Crystal record: Ti2Pt3S2Se8 (P-3m1)

Ti2Pt3S2Se8 was derived from Zr2Pt3S2Se8 (P-3m1; itself made from PtSe2 by substitution) by replacing Zr by Ti.

We optimised the atoms and lattice with plane-wave PBE+D3(BJ) in VASP, keeping the symmetry. We then ran r2SCAN+rVV10 (VASP) on the result.

Computing times, on virtual CPUs of a shared server
Method | k-points | One run
PBE+D3(BJ) (VASP) | 10×10×1 | 2.8 min on 4 CPUs
r2SCAN+rVV10 (VASP) | 10×10×1 | 26 min on 4 CPUs
One run is the wall time to compute the 15-atom cell from scratch, at fixed geometry with those k-points, plus any analysis of its bands, orbitals and charges, which differs between methods.

The density of states is a broadened average over interpolated bands, and can be 20% or more from the value at the Fermi level itself. The formation energy's elemental references include the S8 molecule.

The crystal is trigonal (P-3m1). Its primitive cell in POSCAR format:
Ti2Pt3S2Se8
1.0
1.8217 0 3.1554
1.8217 0 -3.1554
0 26.3531 0
S Se Ti Pt
2 8 2 3
Direct
0.3333 0.6667 0.8498
0.6667 0.3333 0.1502
0.6667 0.3333 0.9488
0.3333 0.6667 0.0512
0.6667 0.3333 0.3524
0.3333 0.6667 0.2565
0.6667 0.3333 0.5452
0.3333 0.6667 0.4548
0.6667 0.3333 0.7435
0.3333 0.6667 0.6476
0 0 0.8018
0 0 0.1982
0 0 0
0 0 0.4038
0 0 0.5962

Property | PBE+D3(BJ) | r2SCAN+rVV10
Formation energy (eV/atom) | −0.697 | n/a
Volume per atom (Å³) | 20.20 | n/a
Density of states within 0.4 eV of E_F (states/eV per atom) | 0.33 | 0.28

It has no band gap in PBE+D3(BJ), and the states at the Fermi level are mainly Ti d and Se p. The tight-binding model GFN1-xTB disagrees on the density of states within 0.4 eV of E_F, giving 0.87 states/eV per atom.